Computed properties of BaReN3 (Cmcm)

BaReN3 was built from BaMnN3 (Cmcm) by replacing Mn by Re.

How was it computed?
We optimised the atoms and lattice with plane-wave r2SCAN in our DFT code, keeping the symmetry. For comparison we relaxed it with the hybrid HSE06 (our DFT code), PBEsol (our DFT code) and the machine-learned potential SevenNet-l3i5.

Computing times, on virtual CPUs of a shared AMD EPYC server
Method | k-points | One run
r2SCAN (our DFT code) | 8×8×6 | 1.7 min on 1 CPU
r2SCAN (VASP) | 8×8×6 | not given
PBEsol (our DFT code) | 8×8×6 | 78 s on 1 CPU
MS-PBEl (VASP) | 8×8×6 | not given
r2SCAN+rVV10 (our DFT code) | 8×8×6 | 51 s on 1 CPU
HSE06 (our DFT code) | 8×8×6 | 82 s on 8 CPUs
HISS+SOC (our DFT code) | 8×8×6 | 6.1 min on 16 CPUs
SevenNet-l3i5 | n/a | under 1 s on 1 CPU
One run is the wall time to compute the 10-atom cell from scratch, at fixed geometry with those k-points, plus any analysis of its bands, orbitals and charges, which differs between methods.

HSE06 tends to make a metal's bands too wide and its moments too large, so a GGA is often nearer to measurement. The density of states is a broadened average over interpolated bands, and can be 20% or more from the value at the Fermi level itself.

Where are the atoms?
The crystal is orthorhombic (Cmcm). Its primitive cell in extended XYZ format, in Å:
10
Lattice="2.1161 -6.641 0 2.1161 6.641 0 0 0 5.7869" pbc="T T T"
N 0 0 2.893
N 0 0 0
N 2.764 2.425 4.34
N 1.468 -2.425 1.447
N 2.764 -2.425 1.447
N 1.468 2.425 4.34
Re 2.116 -5.455 4.34
Re 2.116 5.455 1.447
Ba 2.116 -1.814 4.34
Ba 2.116 1.814 1.447

What does the calculation predict?
Property | r2SCAN | HSE06 | PBEsol | SevenNet-l3i5
Formation energy (eV/atom) | −0.446 | −0.247 | −0.452 | −0.448
Volume per atom (Å³) | 16.26 | 16.14 | 15.83 | 16.56
Bulk modulus (GPa) | n/a | n/a | 93 | 73
Density of states at E_F (states/eV per atom) | 0.33 | 0.25 | 0.31 | n/a
Shear modulus (GPa) | n/a | n/a | 38 | 28
Debye temperature from elasticity (K) | n/a | n/a | 297 | 254
Highest phonon at Γ (cm⁻¹) | 1242 | 1300 | 1290 | 1032

It has no band gap in r2SCAN. It has none in HSE06 or HISS+SOC either.

What is known of its stability?
At 0 K, r2SCAN finds no imaginary vibration at the zone centre.